Relaxed structures: VRh3

In VRh3, one V atom in 8 was replaced by Cu, Sn or Sb. All runs used one cell of 32 atoms, in which the atoms and the lattice relaxed.

Cu substituting for V in VRh3 (Pm-3m), 1 in 8, relaxed in r2SCAN:
{"group": "Pm-3m", "cell": {"a": 7.545}, "sites": [["Cu", "1a", 0, 0, 0], ["Rh", "12i", 0, 0.2522, 0.2522], ["Rh", "12j", 0.2506, 0.2506, 0.5], ["V", "1b", 0.5, 0.5, 0.5], ["V", "3c", 0, 0.5, 0.5], ["V", "3d", 0, 0, 0.5]]}

Cu substituting for V in VRh3 (Pm-3m), 1 in 8, relaxed in PBEsol:
{"group": "Pm-3m", "cell": {"a": 7.507}, "sites": [["Cu", "1a", 0, 0, 0], ["Rh", "12i", 0, 0.252, 0.252], ["Rh", "12j", 0.2505, 0.2505, 0.5], ["V", "1b", 0.5, 0.5, 0.5], ["V", "3c", 0, 0.5, 0.5], ["V", "3d", 0, 0, 0.5]]}

Cu substituting for V in VRh3 (Pm-3m), 1 in 8, relaxed in r2SCAN+SOC:
{"group": "Pm-3m", "cell": {"a": 7.546}, "sites": [["Cu", "1a", 0, 0, 0], ["Rh", "12i", 0, 0.2522, 0.2522], ["Rh", "12j", 0.2506, 0.2506, 0.5], ["V", "1b", 0.5, 0.5, 0.5], ["V", "3c", 0, 0.5, 0.5], ["V", "3d", 0, 0, 0.5]]}

Cu substituting for V in VRh3 (Pm-3m), 1 in 8, relaxed in HSE06:
{"group": "Pm-3m", "cell": {"a": 7.505}, "sites": [["Cu", "1a", 0, 0, 0], ["Rh", "12i", 0, 0.253, 0.253], ["Rh", "12j", 0.2508, 0.2508, 0.5], ["V", "1b", 0.5, 0.5, 0.5], ["V", "3c", 0, 0.5, 0.5], ["V", "3d", 0, 0, 0.5]]}

Sn substituting for V in VRh3 (Pm-3m), 1 in 8, relaxed in r2SCAN:
{"group": "Pm-3m", "cell": {"a": 7.585}, "sites": [["Rh", "12i", 0, 0.2566, 0.2566], ["Rh", "12j", 0.2512, 0.2512, 0.5], ["Sn", "1a", 0, 0, 0], ["V", "1b", 0.5, 0.5, 0.5], ["V", "3c", 0, 0.5, 0.5], ["V", "3d", 0, 0, 0.5]]}

Sn substituting for V in VRh3 (Pm-3m), 1 in 8, relaxed in PBEsol:
{"group": "Pm-3m", "cell": {"a": 7.548}, "sites": [["Rh", "12i", 0, 0.2565, 0.2565], ["Rh", "12j", 0.2512, 0.2512, 0.5], ["Sn", "1a", 0, 0, 0], ["V", "1b", 0.5, 0.5, 0.5], ["V", "3c", 0, 0.5, 0.5], ["V", "3d", 0, 0, 0.5]]}

Sn substituting for V in VRh3 (Pm-3m), 1 in 8, relaxed in r2SCAN+SOC:
{"group": "Pm-3m", "cell": {"a": 7.586}, "sites": [["Rh", "12i", 0, 0.2566, 0.2566], ["Rh", "12j", 0.2512, 0.2512, 0.5], ["Sn", "1a", 0, 0, 0], ["V", "1b", 0.5, 0.5, 0.5], ["V", "3c", 0, 0.5, 0.5], ["V", "3d", 0, 0, 0.5]]}

Sn substituting for V in VRh3 (Pm-3m), 1 in 8, relaxed in HSE06:
{"group": "Pm-3m", "cell": {"a": 7.542}, "sites": [["Rh", "12i", 0, 0.2566, 0.2566], ["Rh", "12j", 0.2511, 0.2511, 0.5], ["Sn", "1a", 0, 0, 0], ["V", "1b", 0.5, 0.5, 0.5], ["V", "3c", 0, 0.5, 0.5], ["V", "3d", 0, 0, 0.5]]}

Sb substituting for V in VRh3 (Pm-3m), 1 in 8, relaxed in r2SCAN:
{"group": "Pm-3m", "cell": {"a": 7.586}, "sites": [["Rh", "12i", 0, 0.2564, 0.2564], ["Rh", "12j", 0.251, 0.251, 0.5], ["Sb", "1a", 0, 0, 0], ["V", "1b", 0.5, 0.5, 0.5], ["V", "3c", 0, 0.5, 0.5], ["V", "3d", 0, 0, 0.5]]}

Sb substituting for V in VRh3 (Pm-3m), 1 in 8, relaxed in PBEsol:
{"group": "Pm-3m", "cell": {"a": 7.549}, "sites": [["Rh", "12i", 0, 0.2564, 0.2564], ["Rh", "12j", 0.251, 0.251, 0.5], ["Sb", "1a", 0, 0, 0], ["V", "1b", 0.5, 0.5, 0.5], ["V", "3c", 0, 0.5, 0.5], ["V", "3d", 0, 0, 0.5]]}

Sb substituting for V in VRh3 (Pm-3m), 1 in 8, relaxed in r2SCAN+SOC:
{"group": "Pm-3m", "cell": {"a": 7.587}, "sites": [["Rh", "12i", 0, 0.2564, 0.2564], ["Rh", "12j", 0.251, 0.251, 0.5], ["Sb", "1a", 0, 0, 0], ["V", "1b", 0.5, 0.5, 0.5], ["V", "3c", 0, 0.5, 0.5], ["V", "3d", 0, 0, 0.5]]}

Sb substituting for V in VRh3 (Pm-3m), 1 in 8, relaxed in HSE06:
{"group": "Pm-3m", "cell": {"a": 7.542}, "sites": [["Rh", "12i", 0, 0.2564, 0.2564], ["Rh", "12j", 0.2509, 0.2509, 0.5], ["Sb", "1a", 0, 0, 0], ["V", "1b", 0.5, 0.5, 0.5], ["V", "3c", 0, 0.5, 0.5], ["V", "3d", 0, 0, 0.5]]}
